CuSbSe (P213)

The starting structure is a calculated one from the Alexandria database (agm002146909).

How was it computed?
We optimised the atoms and lattice with plane-wave PBEsol, keeping the symmetry. For comparison we relaxed it with the machine-learned potential PET-OMat-S and r2SCAN.

Computing times, on virtual CPUs of a shared AMD EPYC server
Method | k-points | One run
PBEsol | 5×5×5 | 35 s on 1 CPU
r2SCAN | 5×5×5 | 34 s on 1 CPU
HSE06 | 3×3×3 | 58 s on 2 CPUs
HISS | 3×3×3 | 67 s on 2 CPUs
PET-OMat-S | n/a | under 1 s on 1 CPU
PBEsol+DMFT (w2dynamics) | 6×6×6 | not given
One run is the wall time to compute the 12-atom cell from scratch, at fixed geometry with those k-points, plus any analysis of its bands, orbitals and charges, which differs between methods. DMFT's k-points and times are for primitive cells, which can have fewer atoms, and one run covers its bands and all the iterations of its loop.

The density of states is a broadened average over interpolated bands, and can be 20% or more from the value at the Fermi level itself.

Where are the atoms?
data_CuSbSe
_symmetry_space_group_name_H-M 'P213'
_symmetry_Int_Tables_number 198
_cell_length_a 6.216
_cell_length_b 6.216
_cell_length_c 6.216
_cell_angle_alpha 90
_cell_angle_beta 90
_cell_angle_gamma 90
loop_
_atom_site_label
_atom_site_fract_x
_atom_site_fract_y
_atom_site_fract_z
Cu1 0.2634 0.2634 0.2634
Se1 0.1297 0.3703 0.6297
Sb1 0.122 0.878 0.378

What is known of its stability?
At 0 K, PBEsol finds no imaginary vibration at the zone centre.

What does the calculation predict?
Property | Method and value
Formation energy (eV/atom) | PBEsol gives −0.096, PET-OMat-S gives −0.072, r2SCAN gives −0.082
Bulk modulus (GPa) | PBEsol gives 81, PET-OMat-S gives 66, r2SCAN gives 72
Density of states within 0.4 eV of E_F (states/eV per atom) | PBEsol gives 0.46, r2SCAN gives 0.48
Shear modulus (GPa) | PBEsol gives 21, PET-OMat-S gives 23, r2SCAN gives 11